Relaxed structures: Cd4SSe2Te

One point defect at a time was put into strained Cd4SSe2Te: Te-on-Se antisite (site 2 of 2); Cd interstitial. The perfect cell has 32 atoms. Its lattice was held, and the atoms relaxed.

Cd4SSe2Te (Pm), under -1% of biaxial strain in the (001) plane (on the ordered crystal's own axes), relaxed in PBEsol (VASP):
{"group": "Pm", "cell": {"a": 7.002, "b": 4.288, "c": 7.586, "beta": 90.08}, "sites": [["Cd", "1a", 0.0013, 0, 0.3234], ["Cd", "1a", 0.4971, 0, 0.6522], ["Cd", "1b", 0.0278, 0.5, 0.8428], ["Cd", "1b", 0.4778, 0.5, 0.1808], ["S", "1b", 0.1173, 0.5, 0.1703], ["Se", "1a", 0.1227, 0, 0.6572], ["Se", "1a", 0.6232, 0, 0.3297], ["Te", "1b", 0.6295, 0.5, 0.8436]]}

A neutral Te-on-Se antisite (site 2 of 2) in Cd4SSe2Te (Pm), under -1% of biaxial strain in the (001) plane (on the ordered crystal's own axes), 32-atom cell, relaxed in PBEsol (VASP):
32
Lattice="-6.997 0 -7.5805 7.0076 0 -7.5915 7.0023 -8.5751 -0.0055" pbc="T T T"
S 0.781 -2.16 -13.9
Se 4.378 -4.289 -12.672
Cd 0.041 0 -12.725
Se 0.856 -4.284 -10.196
Cd 3.469 -4.26 -10.247
Se 7.858 -4.291 -10.201
Cd -3.465 0 -10.188
Se 0.806 0 -10.163
Cd 3.411 0 -10.101
Cd 0.193 -6.436 -8.808
Te 4.416 -6.389 -8.799
Cd 7.197 -6.416 -8.766
Te -2.586 -2.186 -8.794
Cd 0.195 -2.159 -8.76
Te 4.415 -2.159 -8.754
Cd 7.196 -2.139 -8.813
S 0.776 -6.415 -6.314
S 7.874 -6.417 -6.306
Cd 3.283 -6.34 -6.283
Cd -3.719 -2.235 -6.277
S 0.872 -2.158 -6.3
Cd 10.392 -6.437 -6.199
Cd 3.39 -2.138 -6.194
Cd 0.008 -4.27 -5.137
Se 4.373 -4.286 -5.086
Cd 7.01 -4.306 -5.142
Te -2.636 0 -5.075
Cd 0.14 0 -5.135
Se 4.39 0 -5.064
Cd 3.464 -4.316 -2.661
Se 0.913 0 -2.589
Te 4.41 -6.416 -1.168

A neutral Cd interstitial in Cd4SSe2Te (Pm), under -1% of biaxial strain in the (001) plane (on the ordered crystal's own axes), 32-atom cell, relaxed in PBEsol (VASP):
33
Lattice="-6.997 0 -7.5805 7.0076 0 -7.5915 7.0023 -8.5751 -0.0055" pbc="T T T"
S 0.844 -2.144 -13.872
Cd 7.043 -8.558 -12.756
Se 4.268 -4.408 -12.75
Cd 10.477 -8.567 -10.252
Cd 3.528 -8.561 -10.154
Se 7.868 -8.565 -10.236
Se 0.866 -4.298 -10.23
Cd 3.475 -4.296 -10.247
Se 7.917 -4.323 -10.153
Cd 0.269 -2.144 -8.851
Cd 7.227 -6.454 -8.787
Cd 0.224 -6.408 -8.782
Te 4.441 -6.383 -8.762
Te -2.526 -2.144 -8.746
Te 4.371 -2.144 -8.671
Cd 7.247 -2.144 -8.745
S 0.879 -2.144 -6.404
Cd 10.27 -6.575 -6.262
S 7.768 -6.484 -6.301
S 0.766 -6.379 -6.296
Cd 3.268 -6.288 -6.257
Cd -3.635 -2.144 -6.213
Cd 3.349 -2.144 -6.066
Se 4.262 -8.455 -5.164
Cd -0.001 -4.26 -5.159
Cd 7.038 -4.305 -5.17
Cd -0.001 -0.027 -5.159
Se 4.401 -4.284 -5.022
Se 4.401 -0.004 -5.022
Cd -1.307 -2.144 -3.76
Se 7.912 -8.539 -2.567
Cd 3.523 -4.302 -2.568
Te 4.436 -6.48 -1.176
